Relaxed structures: GeS2

Biaxial strain was applied to GeS2 in the (100) plane. Positive strain is tensile. The atoms and the rest of the lattice relaxed, so that the only stress is the imposed one.

GeS2 (I-42d), relaxed in PBEsol+D3(BJ) (our DFT code) (doubtful: it relaxed to a cell whose proportions differ from the given one's by over 8%):
{"group": "I-42d", "cell": {"a": 5.266, "c": 9.318}, "sites": [["Ge", "4a", 0, 0, 0], ["S", "8d", 0.2413, 0.75, 0.625]]}

GeS2 (I-42d), -1% biaxial strain in the (100) plane, relaxed in HSE06 (our DFT code):
{"group": "I2_12_12_1", "cell": {"a": 5.674, "b": 5.759, "c": 8.923}, "sites": [["Ge", "4c", 0, 0.25, 0.6259], ["S", "4a", 0.2262, 0.5, 0.75], ["S", "4b", 0.25, 0.0263, 0.5]]}

GeS2 (I-42d), -1% biaxial strain in the (100) plane, relaxed in PBEsol (GPAW):
{"group": "I2_12_12_1", "cell": {"a": 5.514, "b": 5.6, "c": 8.947}, "sites": [["Ge", "4c", 0, 0.25, 0.6259], ["S", "4a", 0.2435, 0.5, 0.75], ["S", "4b", 0.25, 0.0094, 0.5]]}

GeS2 (I-42d), -1% biaxial strain in the (100) plane, relaxed in r2SCAN (our DFT code):
{"group": "I2_12_12_1", "cell": {"a": 5.622, "b": 5.709, "c": 8.924}, "sites": [["Ge", "4c", 0, 0.25, 0.6259], ["S", "4a", 0.2314, 0.5, 0.75], ["S", "4b", 0.25, 0.0213, 0.5]]}

GeS2 (I-42d), -1% biaxial strain in the (100) plane, relaxed in PBEsol+D3(BJ) (our DFT code):
{"group": "I2_12_12_1", "cell": {"a": 5.211, "b": 5.3, "c": 9.231}, "sites": [["Ge", "4c", 0, 0.25, 0.6257], ["S", "4a", 0.2378, 0.5, 0.25], ["S", "4b", 0.25, 0.0089, 0]]}

GeS2 (I-42d), -1% biaxial strain in the (100) plane, relaxed in LDA (CP2K):
{"group": "I2_12_12_1", "cell": {"a": 5.275, "b": 5.364, "c": 9.078}, "sites": [["Ge", "4c", 0, 0.25, 0.6258], ["S", "4a", 0.2462, 0.5, 0.25], ["S", "4b", 0.25, 0.0006, 0]]}

GeS2 (I-42d), +1% biaxial strain in the (100) plane, relaxed in HSE06 (our DFT code):
{"group": "I2_12_12_1", "cell": {"a": 5.704, "b": 5.789, "c": 9.103}, "sites": [["Ge", "4c", 0, 0.25, 0.6258], ["S", "4a", 0.2218, 0, 0.75], ["S", "4b", 0.25, 0.4695, 0.5]]}

GeS2 (I-42d), +1% biaxial strain in the (100) plane, relaxed in PBEsol (GPAW):
{"group": "I2_12_12_1", "cell": {"a": 5.539, "b": 5.625, "c": 9.128}, "sites": [["Ge", "4c", 0, 0.25, 0.6258], ["S", "4a", 0.2393, 0, 0.75], ["S", "4b", 0.25, 0.4865, 0.5]]}

GeS2 (I-42d), +1% biaxial strain in the (100) plane, relaxed in r2SCAN (our DFT code):
{"group": "I2_12_12_1", "cell": {"a": 5.648, "b": 5.736, "c": 9.105}, "sites": [["Ge", "4c", 0, 0.25, 0.6259], ["S", "4a", 0.2274, 0, 0.75], ["S", "4b", 0.25, 0.4747, 0.5]]}

GeS2 (I-42d), +1% biaxial strain in the (100) plane, relaxed in PBEsol+D3(BJ) (our DFT code):
{"group": "I2_12_12_1", "cell": {"a": 5.227, "b": 5.316, "c": 9.417}, "sites": [["Ge", "4c", 0, 0.25, 0.6257], ["S", "4a", 0.2413, 0, 0.25], ["S", "4b", 0.25, 0.4945, 0]]}

GeS2 (I-42d), +1% biaxial strain in the (100) plane, relaxed in LDA (CP2K):
{"group": "I2_12_12_1", "cell": {"a": 5.293, "b": 5.382, "c": 9.261}, "sites": [["Ge", "4c", 0, 0.25, 0.6258], ["S", "4a", 0.2496, 0, 0.25], ["S", "4b", 0.25, 0.4972, 0.5]]}

GeS2 (I-42d), +2% biaxial strain in the (100) plane, relaxed in HSE06 (our DFT code) (doubtful):
{"group": "I2_12_12_1", "cell": {"a": 5.676, "b": 5.846, "c": 9.193}, "sites": [["Ge", "4c", 0, 0.25, 0.6266], ["S", "4a", 0.2208, 0, 0.75], ["S", "4b", 0.25, 0.4662, 0.5]]}

GeS2 (I-42d), +2% biaxial strain in the (100) plane, relaxed in PBEsol (GPAW):
{"group": "I2_12_12_1", "cell": {"a": 5.509, "b": 5.681, "c": 9.218}, "sites": [["Ge", "4c", 0, 0.25, 0.6266], ["S", "4a", 0.2386, 0, 0.75], ["S", "4b", 0.25, 0.483, 0.5]]}

GeS2 (I-42d), +2% biaxial strain in the (100) plane, relaxed in r2SCAN (our DFT code):
{"group": "I2_12_12_1", "cell": {"a": 5.62, "b": 5.793, "c": 9.195}, "sites": [["Ge", "4c", 0, 0.25, 0.6266], ["S", "4a", 0.2265, 0, 0.75], ["S", "4b", 0.25, 0.4715, 0.5]]}

GeS2 (I-42d), +2% biaxial strain in the (100) plane, relaxed in PBEsol+D3(BJ) (our DFT code):
{"group": "I2_12_12_1", "cell": {"a": 5.19, "b": 5.369, "c": 9.511}, "sites": [["Ge", "4c", 0, 0.25, 0.6264], ["S", "4a", 0.2415, 0, 0.25], ["S", "4b", 0.25, 0.4978, 0]]}

GeS2 (I-42d), +2% biaxial strain in the (100) plane, relaxed in LDA (CP2K):
{"group": "I2_12_12_1", "cell": {"a": 5.257, "b": 5.435, "c": 9.353}, "sites": [["Ge", "4c", 0, 0.25, 0.6265], ["S", "4a", 0.2498, 0, 0.25], ["S", "4b", 0.25, 0.494, 0.5]]}

GeS2 (I-42d), +2% biaxial strain in the (100) plane, other dimensions held, relaxed in HSE06 (our DFT code):
{"group": "I2_12_12_1", "cell": {"a": 5.731, "b": 5.846, "c": 9.193}, "sites": [["Ge", "4c", 0, 0.25, 0.6261], ["S", "4a", 0.2181, 0, 0.75], ["S", "4b", 0.25, 0.465, 0.5]]}

GeS2 (I-42d), +2% biaxial strain in the (100) plane, other dimensions held, relaxed in PBEsol (GPAW):
{"group": "I2_12_12_1", "cell": {"a": 5.569, "b": 5.681, "c": 9.218}, "sites": [["Ge", "4c", 0, 0.25, 0.6261], ["S", "4a", 0.2353, 0, 0.75], ["S", "4b", 0.25, 0.4817, 0.5]]}

GeS2 (I-42d), +2% biaxial strain in the (100) plane, other dimensions held, relaxed in r2SCAN (our DFT code):
{"group": "I2_12_12_1", "cell": {"a": 5.679, "b": 5.793, "c": 9.195}, "sites": [["Ge", "4c", 0, 0.25, 0.6261], ["S", "4a", 0.2235, 0, 0.75], ["S", "4b", 0.25, 0.4702, 0.5]]}

GeS2 (I-42d), +2% biaxial strain in the (100) plane, other dimensions held, relaxed in PBEsol+D3(BJ) (our DFT code):
{"group": "I2_12_12_1", "cell": {"a": 5.263, "b": 5.369, "c": 9.511}, "sites": [["Ge", "4c", 0, 0.25, 0.6258], ["S", "4a", 0.2457, 0, 0.25], ["S", "4b", 0.25, 0.4994, 0]]}

GeS2 (I-42d), +2% biaxial strain in the (100) plane, other dimensions held, relaxed in LDA (CP2K):
{"group": "I2_12_12_1", "cell": {"a": 5.329, "b": 5.435, "c": 9.353}, "sites": [["Ge", "4c", 0, 0.25, 0.6259], ["S", "4a", 0.2461, 0, 0.75], ["S", "4b", 0.25, 0.4925, 0.5]]}
